Relaxed structures: ScSi

Films of ScSi with (100) faces were cut to different thicknesses. Each has the bulk's composition, and bare surfaces. The in-plane lattice was held at the bulk's, and all atoms relaxed.

ScSi (Cmcm), relaxed in r2SCAN+D3(BJ)-ATM:
{"group": "Cmcm", "cell": {"a": 3.976, "b": 9.853, "c": 3.646}, "sites": [["Sc", "4c", 0, 0.1392, 0.75], ["Si", "4c", 0, 0.4193, 0.75]]}

The (100) surface of ScSi (Cmcm), 4.0 Å film, relaxed in r2SCAN:
8
Lattice="3.6605 0 0 0 9.8938 0 0 0 14.9753" pbc="T T F"
Sc 0.915 3.551 6.509
Sc 2.745 6.343 6.509
Si 0.915 0.761 6.565
Si 2.745 9.133 6.565
Si 2.745 4.186 8.41
Si 0.915 5.708 8.41
Sc 2.745 1.396 8.466
Sc 0.915 8.498 8.466

The (100) surface of ScSi (Cmcm), 4.0 Å film, relaxed in PBEsol:
8
Lattice="3.6359 0 0 0 9.8226 0 0 0 14.9753" pbc="T T F"
Si 0.909 0.768 6.541
Si 2.727 9.055 6.541
Sc 0.909 3.52 6.563
Sc 2.727 6.302 6.563
Sc 2.727 1.391 8.412
Si 2.727 4.144 8.434
Si 0.909 5.679 8.434
Sc 0.909 8.432 8.412

The (100) surface of ScSi (Cmcm), 4.0 Å film, relaxed in r2SCAN+D3(BJ)-ATM:
8
Lattice="3.6458 0 0 0 9.8532 0 0 0 14.9753" pbc="T T F"
Sc 0.911 3.539 6.499
Sc 2.734 6.314 6.499
Si 0.911 0.76 6.566
Si 2.734 9.093 6.566
Si 2.734 4.166 8.409
Si 0.911 5.687 8.409
Sc 2.734 1.388 8.477
Sc 0.911 8.466 8.477

The (100) surface of ScSi (Cmcm), 5.9 Å film, relaxed in r2SCAN:
12
Lattice="3.6605 0 0 0 9.8938 0 0 0 16.9507" pbc="T T F"
Si 0.915 0.735 6.434
Si 2.745 9.159 6.434
Sc 0.915 3.548 6.569
Sc 2.745 6.346 6.569
Sc 2.745 1.364 8.475
Si 2.745 4.156 8.475
Si 0.915 5.738 8.475
Sc 0.915 8.53 8.475
Sc 0.915 3.548 10.381
Sc 2.745 6.346 10.381
Si 0.915 0.735 10.516
Si 2.745 9.159 10.516

The (100) surface of ScSi (Cmcm), 5.9 Å film, relaxed in PBEsol:
12
Lattice="3.6359 0 0 0 9.8226 0 0 0 16.9507" pbc="T T F"
Si 0.909 0.745 6.464
Si 2.727 9.078 6.464
Sc 0.909 3.513 6.593
Sc 2.727 6.31 6.593
Sc 2.727 1.366 8.475
Si 2.727 4.125 8.475
Si 0.909 5.697 8.475
Sc 0.909 8.457 8.475
Sc 0.909 3.513 10.357
Sc 2.727 6.31 10.357
Si 0.909 0.745 10.487
Si 2.727 9.078 10.487

The (100) surface of ScSi (Cmcm), 5.9 Å film, relaxed in r2SCAN+D3(BJ)-ATM:
12
Lattice="3.6458 0 0 0 9.8532 0 0 0 16.9507" pbc="T T F"
Si 0.911 0.735 6.436
Si 2.734 9.118 6.436
Sc 0.911 3.535 6.564
Sc 2.734 6.318 6.564
Sc 2.734 1.359 8.475
Si 2.734 4.138 8.475
Si 0.911 5.716 8.475
Sc 0.911 8.495 8.475
Sc 0.911 3.535 10.387
Sc 2.734 6.318 10.387
Si 0.911 0.735 10.515
Si 2.734 9.118 10.515

The (100) surface of ScSi (Cmcm), 7.9 Å film, relaxed in r2SCAN:
16
Lattice="3.6605 0 0 0 9.8938 0 0 0 18.926" pbc="T T F"
Si 0.915 0.733 6.428
Si 2.745 9.161 6.428
Sc 0.915 3.551 6.498
Sc 2.745 6.343 6.498
Si 2.745 4.147 8.425
Si 0.915 5.747 8.425
Sc 2.745 1.36 8.487
Sc 0.915 8.534 8.487
Sc 0.915 3.587 10.439
Sc 2.745 6.306 10.439
Si 0.915 0.8 10.501
Si 2.745 9.094 10.501
Sc 2.745 1.396 12.428
Sc 0.915 8.498 12.428
Si 2.745 4.214 12.498
Si 0.915 5.68 12.498

The (100) surface of ScSi (Cmcm), 7.9 Å film, relaxed in r2SCAN+D3(BJ)-ATM:
16
Lattice="3.6458 0 0 0 9.8532 0 0 0 18.926" pbc="T T F"
Si 0.911 0.733 6.434
Si 2.734 9.12 6.434
Sc 0.911 3.536 6.501
Sc 2.734 6.317 6.501
Si 2.734 4.129 8.429
Si 0.911 5.724 8.429
Sc 2.734 1.355 8.489
Sc 0.911 8.498 8.489
Sc 0.911 3.571 10.437
Sc 2.734 6.282 10.437
Si 0.911 0.797 10.497
Si 2.734 9.056 10.497
Sc 2.734 1.391 12.425
Sc 0.911 8.463 12.425
Si 2.734 4.194 12.492
Si 0.911 5.66 12.492

The (100) surface of ScSi (Cmcm), 9.9 Å film, relaxed in r2SCAN:
20
Lattice="3.6605 0 0 0 9.8938 0 0 0 20.9013" pbc="T T F"
Si 0.915 0.733 6.415
Si 2.745 9.16 6.415
Sc 0.915 3.55 6.505
Sc 2.745 6.344 6.505
Si 2.745 4.147 8.432
Si 0.915 5.747 8.432
Sc 2.745 1.371 8.462
Sc 0.915 8.523 8.462
Si 0.915 0.798 10.451
Sc 0.915 3.575 10.451
Sc 2.745 6.318 10.451
Si 2.745 9.096 10.451
Sc 2.745 1.371 12.44
Sc 0.915 8.523 12.44
Si 2.745 4.147 12.47
Si 0.915 5.747 12.47
Sc 0.915 3.55 14.396
Sc 2.745 6.344 14.396
Si 0.915 0.733 14.486
Si 2.745 9.16 14.486

The (100) surface of ScSi (Cmcm), 9.9 Å film, relaxed in PBEsol:
20
Lattice="3.6359 0 0 0 9.8226 0 0 0 20.9013" pbc="T T F"
Si 0.909 0.744 6.463
Si 2.727 9.078 6.463
Sc 0.909 3.519 6.558
Sc 2.727 6.304 6.558
Sc 2.727 1.368 8.479
Si 2.727 4.113 8.462
Si 0.909 5.709 8.462
Sc 0.909 8.454 8.479
Si 0.909 0.798 10.451
Sc 0.909 3.548 10.451
Sc 2.727 6.275 10.451
Si 2.727 9.025 10.451
Sc 2.727 1.368 12.422
Si 2.727 4.113 12.439
Si 0.909 5.709 12.439
Sc 0.909 8.454 12.422
Sc 0.909 3.519 14.344
Sc 2.727 6.304 14.344
Si 0.909 0.744 14.438
Si 2.727 9.078 14.438

The (100) surface of ScSi (Cmcm), 9.9 Å film, relaxed in r2SCAN+D3(BJ)-ATM:
20
Lattice="3.6458 0 0 0 9.8532 0 0 0 20.9013" pbc="T T F"
Si 0.911 0.734 6.426
Si 2.734 9.119 6.426
Sc 0.911 3.536 6.512
Sc 2.734 6.317 6.512
Si 2.734 4.129 8.44
Si 0.911 5.724 8.44
Sc 2.734 1.366 8.469
Sc 0.911 8.487 8.469
Si 0.911 0.795 10.451
Sc 0.911 3.559 10.451
Sc 2.734 6.295 10.451
Si 2.734 9.058 10.451
Sc 2.734 1.366 12.432
Sc 0.911 8.487 12.432
Si 2.734 4.129 12.461
Si 0.911 5.724 12.461
Sc 0.911 3.536 14.389
Sc 2.734 6.317 14.389
Si 0.911 0.734 14.475
Si 2.734 9.119 14.475
